Relaxed structures: MgZnO2

In MgZnO2, one Mg atom in 8 was replaced by Cu, Ag or Sb. All runs used one cell of 32 atoms, in which the atoms and the lattice relaxed.

MgZnO2 (P-4m2), relaxed in LDA (VASP):
{"group": "P-4m2", "cell": {"a": 3.215, "c": 4.43}, "sites": [["Mg", "1a", 0, 0, 0], ["O", "2g", 0, 0.5, 0.2479], ["Zn", "1c", 0.5, 0.5, 0.5]]}

Cu substituting for Mg in MgZnO2 (P-4m2), 1 in 8, spin-polarized, relaxed in LDA (VASP):
{"group": "I-42m", "cell": {"a": 9.145, "c": 8.728}, "sites": [["Cu", "2a", 0, 0, 0], ["Mg", "2b", 0, 0, 0.5], ["Mg", "4c", 0, 0.5, 0], ["Mg", "8i", 0.2477, 0.2477, 0.5026], ["O", "8i", 0.1241, 0.1241, 0.3744], ["O", "8i", 0.1276, 0.1276, 0.8803], ["O", "16j", 0.1232, 0.3736, 0.6251], ["Zn", "16j", 0.0009, 0.2489, 0.2464]]}

Ag substituting for Mg in MgZnO2 (P-4m2), 1 in 8, spin-polarized, relaxed in LDA (VASP):
{"group": "I-42m", "cell": {"a": 9.204, "c": 8.772}, "sites": [["Ag", "2a", 0, 0, 0], ["Mg", "2b", 0, 0, 0.5], ["Mg", "4c", 0, 0.5, 0], ["Mg", "8i", 0.245, 0.245, 0.5039], ["O", "8i", 0.1229, 0.1229, 0.3741], ["O", "8i", 0.1395, 0.1395, 0.8671], ["O", "16j", 0.1235, 0.3751, 0.6238], ["Zn", "16j", 0.0019, 0.2513, 0.2488]]}

Sb substituting for Mg in MgZnO2 (P-4m2), 1 in 8, relaxed in LDA (VASP):
{"group": "I-42m", "cell": {"a": 9.212, "c": 8.968}, "sites": [["Mg", "2b", 0, 0, 0.5], ["Mg", "4c", 0, 0.5, 0], ["Mg", "8i", 0.2446, 0.2446, 0.5022], ["O", "8i", 0.123, 0.123, 0.375], ["O", "8i", 0.1371, 0.1371, 0.8642], ["O", "16j", 0.1238, 0.3746, 0.1219], ["Sb", "2a", 0, 0, 0], ["Zn", "16j", 0.0033, 0.2557, 0.2549]]}
